Relaxed structures: PbSn2HgS4

In PbSn2HgS4, every Hg atom was replaced by Mg, Zn or Cd. Each began in the structure of PbSn2HgS4, and the atoms and the lattice relaxed within its symmetry.

PbSn2HgS4 (P2/m), unstable to distortion according to a learned potential, relaxed in LDA (SIESTA):
{"group": "P2/m", "cell": {"a": 6.92, "b": 4.03, "c": 6.961, "beta": 109.88}, "sites": [["Hg", "1f", 0, 0.5, 0.5], ["Pb", "1a", 0, 0, 0], ["S", "2m", 0.2426, 0, 0.736], ["S", "2n", 0.2531, 0.5, 0.2604], ["Sn", "1e", 0.5, 0.5, 0], ["Sn", "1g", 0.5, 0, 0.5]]}

PbSn2MgS4 (P2/m), unstable to distortion according to a learned potential, relaxed in LDA (SIESTA):
{"group": "P2/m", "cell": {"a": 6.9, "b": 3.994, "c": 6.972, "beta": 109.28}, "sites": [["Mg", "1f", 0, 0.5, 0.5], ["Pb", "1a", 0, 0, 0], ["S", "2m", 0.2326, 0, 0.726], ["S", "2n", 0.245, 0.5, 0.268], ["Sn", "1e", 0.5, 0.5, 0], ["Sn", "1g", 0.5, 0, 0.5]]}

PbSn2ZnS4 (P2/m), unstable to distortion according to a learned potential, relaxed in LDA (SIESTA):
{"group": "P2/m", "cell": {"a": 6.78, "b": 3.943, "c": 6.928, "beta": 109.14}, "sites": [["Pb", "1a", 0, 0, 0], ["S", "2m", 0.2261, 0, 0.719], ["S", "2n", 0.2397, 0.5, 0.274], ["Sn", "1e", 0.5, 0.5, 0], ["Sn", "1g", 0.5, 0, 0.5], ["Zn", "1f", 0, 0.5, 0.5]]}

PbSn2CdS4 (P2/m), unstable to distortion according to a learned potential, relaxed in LDA (SIESTA):
{"group": "P2/m", "cell": {"a": 6.911, "b": 4.023, "c": 6.976, "beta": 109.62}, "sites": [["Cd", "1f", 0, 0.5, 0.5], ["Pb", "1a", 0, 0, 0], ["S", "2m", 0.238, 0, 0.7315], ["S", "2n", 0.2493, 0.5, 0.2637], ["Sn", "1e", 0.5, 0.5, 0], ["Sn", "1g", 0.5, 0, 0.5]]}
